Trigonal Ga7N5As2 from first principles

Ga7N5As2 was derived from Al7P5As2 (R3m; itself made from AlP by substitution) by replacing Al by Ga, then replacing P by N.

We optimised the atoms and lattice with plane-wave r2SCAN, keeping the symmetry. For comparison we relaxed it with the hybrid HSE06 and PBEsol.

Computing times, on virtual CPUs of a shared AMD EPYC server
Method | k-points | One run
r2SCAN | 11×11×11 | 5.3 min on 2 CPUs
PBEsol | 11×11×11 | 2.9 min on 2 CPUs
HSE06 | 10×10×10 | 2.7 min on 16 CPUs
One run is the wall time to compute the 14-atom cell from scratch, at fixed geometry with those k-points, plus any analysis of its bands, orbitals and charges, which differs between methods.

An atom moved by 1.5 Å as the cell relaxed, so its bonds may not be those that it was built with. The cell's proportions changed by 23% as it relaxed. A machine-learned potential finds that this structure, once disturbed, distorts and gains at least 14 meV per atom. HSE06 tends to make a metal's bands too wide and its moments too large, so a GGA is often nearer to measurement. The density of states is a broadened average over interpolated bands, and can be 20% or more from the value at the Fermi level itself.

The crystal is trigonal, R3m (No. 160, hexagonal axes), with a = 3.230 Å, c = 68.428 Å. Its sites are Ga 3a (0, 0, 0.0168), 3a (0, 0, 0.3126), 3a (0, 0, 0.5660), 3a (0, 0, 0.8347), 3a (0, 0, 0.1300), 3a (0, 0, 0.4256), 3a (0, 0, 0.7213); N 3a (0, 0, 0.3409), 3a (0, 0, 0.1584), 3a (0, 0, 0.4540), 3a (0, 0, 0.7496), 3a (0, 0, 0.0452); As 3a (0, 0, 0.6239), 3a (0, 0, 0.8708).

Formation energy (eV/atom): r2SCAN gives −0.334, HSE06 gives −0.267, PBEsol gives −0.302
Volume per atom (Å³): r2SCAN gives 14.72, HSE06 gives 14.79, PBEsol gives 14.27
Density of states within 0.4 eV of E_F (states/eV per atom): r2SCAN gives 0.09, HSE06 gives 0.09, PBEsol gives 0.14

It has no band gap in r2SCAN, and the states at the Fermi level are mainly As p and Ga p. It has none in HSE06 either. The tight-binding model GFN1-xTB disagrees on the volume per atom, giving 15.87 Å³.

At 0 K, the machine-learned potential PET-MAD-S 1.6 finds it unstable, with imaginary vibration in a supercell of 56 atoms (down to 77i cm⁻¹).